Relaxed structures: Sr3BiO6

In Sr3BiO6, one Bi atom in 4 was replaced by Fe, Sn or Sb. All runs used one cell of 40 atoms, in which the atoms and the lattice relaxed.

Sr3BiO6 (R-3), relaxed in PBEsol:
{"group": "R-3", "cell": {"a": 6.176, "c": 14.779}, "sites": [["Bi", "3b", 0, 0, 0.5], ["O", "18f", 0.0389, 0.2898, 0.5854], ["Sr", "3a", 0, 0, 0], ["Sr", "6c", 0, 0, 0.2724]]}

Fe substituting for Bi in Sr3BiO6 (R-3), 1 in 4, spin-polarized, relaxed in r2SCAN:
{"group": "R-3", "cell": {"a": 12.122, "c": 14.893}, "sites": [["Bi", "9d", 0, 0.5, 0.5], ["Fe", "3b", 0, 0, 0.5], ["O", "18f", 0.01, 0.3776, 0.4044], ["O", "18f", 0.018, 0.1671, 0.8951], ["O", "18f", 0.0201, 0.8044, 0.7472], ["O", "18f", 0.0523, 0.91, 0.4308], ["Sr", "3a", 0, 0, 0], ["Sr", "6c", 0, 0, 0.229], ["Sr", "9e", 0, 0.5, 0], ["Sr", "18f", 0.0228, 0.5104, 0.2636]]}

Fe substituting for Bi in Sr3BiO6 (R-3), 1 in 4, spin-polarized, relaxed in PBEsol:
{"group": "R-3", "cell": {"a": 12.273, "c": 14.464}, "sites": [["Bi", "9d", 0, 0.5, 0.5], ["Fe", "3b", 0, 0, 0.5], ["O", "18f", 0.0194, 0.2054, 0.747], ["O", "18f", 0.0196, 0.7085, 0.7468], ["O", "18f", 0.0258, 0.1327, 0.4267], ["O", "18f", 0.0401, 0.8507, 0.9203], ["Sr", "3a", 0, 0, 0], ["Sr", "6c", 0, 0, 0.2717], ["Sr", "9e", 0, 0.5, 0], ["Sr", "18f", 0.0015, 0.4995, 0.2694]]}

Sn substituting for Bi in Sr3BiO6 (R-3), 1 in 4, relaxed in r2SCAN:
{"group": "R-3", "cell": {"a": 12.391, "c": 14.734}, "sites": [["Bi", "9d", 0, 0.5, 0.5], ["O", "18f", 0.0207, 0.6458, 0.4163], ["O", "18f", 0.0219, 0.2083, 0.7487], ["O", "18f", 0.0225, 0.1437, 0.4173], ["O", "18f", 0.0424, 0.8528, 0.9186], ["Sn", "3b", 0, 0, 0.5], ["Sr", "3a", 0, 0, 0], ["Sr", "6c", 0, 0, 0.2731], ["Sr", "9e", 0, 0.5, 0], ["Sr", "18f", 0.0021, 0.5017, 0.269]]}

Sn substituting for Bi in Sr3BiO6 (R-3), 1 in 4, relaxed in PBEsol:
{"group": "R-3", "cell": {"a": 12.327, "c": 14.74}, "sites": [["Bi", "9d", 0, 0.5, 0.5], ["O", "18f", 0.0197, 0.6459, 0.4152], ["O", "18f", 0.0214, 0.1437, 0.4162], ["O", "18f", 0.0217, 0.2072, 0.7477], ["O", "18f", 0.0413, 0.8517, 0.9197], ["Sn", "3b", 0, 0, 0.5], ["Sr", "3a", 0, 0, 0], ["Sr", "6c", 0, 0, 0.2756], ["Sr", "9e", 0, 0.5, 0], ["Sr", "18f", 0.0022, 0.5019, 0.2713]]}

Sb substituting for Bi in Sr3BiO6 (R-3), 1 in 4, relaxed in r2SCAN:
{"group": "R-3", "cell": {"a": 12.366, "c": 14.664}, "sites": [["Bi", "9d", 0, 0.5, 0.5], ["O", "18f", 0.0206, 0.6448, 0.4145], ["O", "18f", 0.0212, 0.2085, 0.7484], ["O", "18f", 0.0245, 0.1409, 0.4204], ["O", "18f", 0.0404, 0.8526, 0.917], ["Sb", "3b", 0, 0, 0.5], ["Sr", "3a", 0, 0, 0], ["Sr", "6c", 0, 0, 0.2691], ["Sr", "9e", 0, 0.5, 0], ["Sr", "18f", 0.0032, 0.5018, 0.2685]]}

Sb substituting for Bi in Sr3BiO6 (R-3), 1 in 4, relaxed in PBEsol:
{"group": "R-3", "cell": {"a": 12.308, "c": 14.658}, "sites": [["Bi", "9d", 0, 0.5, 0.5], ["O", "18f", 0.02, 0.6453, 0.4138], ["O", "18f", 0.021, 0.2071, 0.7476], ["O", "18f", 0.0231, 0.1412, 0.4195], ["O", "18f", 0.0399, 0.8515, 0.9187], ["Sb", "3b", 0, 0, 0.5], ["Sr", "3a", 0, 0, 0], ["Sr", "6c", 0, 0, 0.2722], ["Sr", "9e", 0, 0.5, 0], ["Sr", "18f", 0.0029, 0.5015, 0.2705]]}
